Relaxed structures: MgCd4ZnS6

Biaxial strain was applied to MgCd4ZnS6 in the (10-10) plane. Positive strain is tensile. Indices refer to the conventional cell of the ordered crystal (P3m1). The atoms and the rest of the lattice relaxed, so that the only stress is the imposed one.

MgCd4ZnS6 (P3m1), -2.4% biaxial strain in the (10-10) plane, relaxed in r2SCAN (VASP):
{"group": "Cm", "cell": {"a": 7.244, "b": 3.974, "c": 19.556, "beta": 90.01}, "sites": [["Cd", "2a", 0.1662, 0.5, 0.8289], ["Cd", "2a", 0.1664, 0.5, 0.4972], ["Cd", "2a", 0.1672, 0.5, 0.1747], ["Cd", "2a", 0.3332, 0, 0.0016], ["Mg", "2a", 0.3327, 0, 0.661], ["S", "2a", 0.1585, 0.5, 0.9576], ["S", "2a", 0.1594, 0.5, 0.6262], ["S", "2a", 0.1613, 0.5, 0.3039], ["S", "2a", 0.3409, 0, 0.7845], ["S", "2a", 0.3412, 0, 0.4532], ["S", "2a", 0.3419, 0, 0.1304], ["Zn", "2a", 0.3312, 0, 0.3347]]}

MgCd4ZnS6 (P3m1), -2.4% biaxial strain in the (10-10) plane, relaxed in PBEsol (VASP):
{"group": "Cm", "cell": {"a": 7.199, "b": 3.948, "c": 19.405, "beta": 90.01}, "sites": [["Cd", "2a", 0.167, 0.5, 0.4969], ["Cd", "2a", 0.1674, 0.5, 0.8294], ["Cd", "2a", 0.1679, 0.5, 0.1745], ["Cd", "2a", 0.3333, 0, 0.0017], ["Mg", "2a", 0.3323, 0, 0.6609], ["S", "2a", 0.1587, 0.5, 0.958], ["S", "2a", 0.1587, 0.5, 0.6256], ["S", "2a", 0.1594, 0.5, 0.3038], ["S", "2a", 0.3417, 0, 0.4531], ["S", "2a", 0.342, 0, 0.7854], ["S", "2a", 0.3425, 0, 0.1305], ["Zn", "2a", 0.3291, 0, 0.3342]]}

MgCd4ZnS6 (P3m1), -1.2% biaxial strain in the (10-10) plane, relaxed in r2SCAN (VASP):
{"group": "Cm", "cell": {"a": 7.147, "b": 4.023, "c": 19.796, "beta": 90.02}, "sites": [["Cd", "2a", 0.1662, 0.5, 0.4976], ["Cd", "2a", 0.1672, 0.5, 0.1753], ["Cd", "2a", 0.1674, 0.5, 0.8295], ["Cd", "2a", 0.334, 0, 0.0022], ["Mg", "2a", 0.3336, 0, 0.6615], ["S", "2a", 0.1621, 0.5, 0.3035], ["S", "2a", 0.1632, 0.5, 0.9571], ["S", "2a", 0.1635, 0.5, 0.6255], ["S", "2a", 0.3369, 0, 0.4527], ["S", "2a", 0.3378, 0, 0.1299], ["S", "2a", 0.3381, 0, 0.7841], ["Zn", "2a", 0.3299, 0, 0.3353]]}

MgCd4ZnS6 (P3m1), -1.2% biaxial strain in the (10-10) plane, relaxed in PBEsol (VASP):
{"group": "Cm", "cell": {"a": 7.101, "b": 3.996, "c": 19.644, "beta": 90.01}, "sites": [["Cd", "2a", 0.1665, 0.5, 0.5028], ["Cd", "2a", 0.1668, 0.5, 0.1699], ["Cd", "2a", 0.167, 0.5, 0.825], ["Cd", "2a", 0.3334, 0, 0.9976], ["Mg", "2a", 0.3331, 0, 0.3385], ["S", "2a", 0.1627, 0.5, 0.0423], ["S", "2a", 0.1629, 0.5, 0.3751], ["S", "2a", 0.1633, 0.5, 0.6968], ["S", "2a", 0.3373, 0, 0.5476], ["S", "2a", 0.3376, 0, 0.2149], ["S", "2a", 0.3377, 0, 0.87], ["Zn", "2a", 0.3317, 0, 0.6654]]}

MgCd4ZnS6 (P3m1), +1.2% biaxial strain in the (10-10) plane, relaxed in r2SCAN (VASP):
{"group": "Cm", "cell": {"a": 6.96, "b": 4.121, "c": 20.277, "beta": 90.02}, "sites": [["Cd", "2a", 0.1673, 0.5, 0.0033], ["Cd", "2a", 0.3329, 0, 0.4981], ["Cd", "2a", 0.3337, 0, 0.1761], ["Cd", "2a", 0.3338, 0, 0.8307], ["Mg", "2a", 0.1669, 0.5, 0.6625], ["S", "2a", 0.1703, 0.5, 0.4515], ["S", "2a", 0.1711, 0.5, 0.1292], ["S", "2a", 0.1712, 0.5, 0.7836], ["S", "2a", 0.3291, 0, 0.3024], ["S", "2a", 0.3299, 0, 0.9566], ["S", "2a", 0.3301, 0, 0.6243], ["Zn", "2a", 0.1638, 0.5, 0.3358]]}

MgCd4ZnS6 (P3m1), +1.2% biaxial strain in the (10-10) plane, relaxed in PBEsol (VASP):
{"group": "Cm", "cell": {"a": 6.913, "b": 4.093, "c": 20.121, "beta": 90.0}, "sites": [["Cd", "2a", 0.1667, 0.5, 0.0034], ["Cd", "2a", 0.3333, 0, 0.4977], ["Cd", "2a", 0.3334, 0, 0.8313], ["Cd", "2a", 0.3335, 0, 0.1759], ["Mg", "2a", 0.1664, 0.5, 0.6624], ["S", "2a", 0.1708, 0.5, 0.4514], ["S", "2a", 0.1708, 0.5, 0.7846], ["S", "2a", 0.1709, 0.5, 0.1292], ["S", "2a", 0.3293, 0, 0.957], ["S", "2a", 0.3295, 0, 0.6235], ["S", "2a", 0.3301, 0, 0.3022], ["Zn", "2a", 0.1653, 0.5, 0.3354]]}

MgCd4ZnS6 (P3m1), +2.4% biaxial strain in the (10-10) plane, relaxed in r2SCAN (VASP):
{"group": "Cm", "cell": {"a": 6.872, "b": 4.17, "c": 20.517, "beta": 90.02}, "sites": [["Cd", "2a", 0.1663, 0.5, 0.8236], ["Cd", "2a", 0.1671, 0.5, 0.5016], ["Cd", "2a", 0.1677, 0.5, 0.1689], ["Cd", "2a", 0.3333, 0, 0.9963], ["Mg", "2a", 0.3341, 0, 0.3372], ["S", "2a", 0.1713, 0.5, 0.698], ["S", "2a", 0.1743, 0.5, 0.3763], ["S", "2a", 0.1749, 0.5, 0.0438], ["S", "2a", 0.3248, 0, 0.8712], ["S", "2a", 0.3254, 0, 0.5489], ["S", "2a", 0.3262, 0, 0.2167], ["Zn", "2a", 0.3345, 0, 0.6637]]}

MgCd4ZnS6 (P3m1), +2.4% biaxial strain in the (10-10) plane, relaxed in PBEsol (VASP):
{"group": "Cm", "cell": {"a": 6.823, "b": 4.142, "c": 20.36, "beta": 90.0}, "sites": [["Cd", "2a", 0.1672, 0.5, 0.9961], ["Cd", "2a", 0.3329, 0, 0.5021], ["Cd", "2a", 0.3334, 0, 0.1681], ["Cd", "2a", 0.3337, 0, 0.8238], ["Mg", "2a", 0.1661, 0.5, 0.3372], ["S", "2a", 0.1746, 0.5, 0.549], ["S", "2a", 0.175, 0.5, 0.2156], ["S", "2a", 0.1752, 0.5, 0.8711], ["S", "2a", 0.3256, 0, 0.3771], ["S", "2a", 0.3256, 0, 0.0432], ["S", "2a", 0.3269, 0, 0.6983], ["Zn", "2a", 0.1638, 0.5, 0.6641]]}

MgCd4ZnS6 (P3m1), +2.4% biaxial strain in the (10-10) plane, other dimensions held, relaxed in r2SCAN (VASP):
{"group": "Cm", "cell": {"a": 7.053, "b": 4.17, "c": 20.517, "beta": 90.0}, "sites": [["Cd", "2a", 0.1664, 0.5, 0.8244], ["Cd", "2a", 0.1668, 0.5, 0.1693], ["Cd", "2a", 0.1672, 0.5, 0.5022], ["Cd", "2a", 0.3328, 0, 0.997], ["Mg", "2a", 0.3333, 0, 0.3374], ["S", "2a", 0.1693, 0.5, 0.6978], ["S", "2a", 0.1696, 0.5, 0.3759], ["S", "2a", 0.1698, 0.5, 0.0432], ["S", "2a", 0.3294, 0, 0.8708], ["S", "2a", 0.3298, 0, 0.216], ["S", "2a", 0.3302, 0, 0.5483], ["Zn", "2a", 0.3352, 0, 0.6638]]}

MgCd4ZnS6 (P3m1), +2.4% biaxial strain in the (10-10) plane, other dimensions held, relaxed in PBEsol (VASP):
{"group": "Cm", "cell": {"a": 7.006, "b": 4.142, "c": 20.36, "beta": 90.0}, "sites": [["Cd", "2a", 0.167, 0.5, 0.0033], ["Cd", "2a", 0.3331, 0, 0.4973], ["Cd", "2a", 0.3333, 0, 0.8313], ["Cd", "2a", 0.3336, 0, 0.1754], ["Mg", "2a", 0.1666, 0.5, 0.6625], ["S", "2a", 0.1701, 0.5, 0.4516], ["S", "2a", 0.1702, 0.5, 0.785], ["S", "2a", 0.1705, 0.5, 0.1293], ["S", "2a", 0.3301, 0, 0.9573], ["S", "2a", 0.3301, 0, 0.6233], ["S", "2a", 0.3306, 0, 0.3019], ["Zn", "2a", 0.1648, 0.5, 0.3358]]}
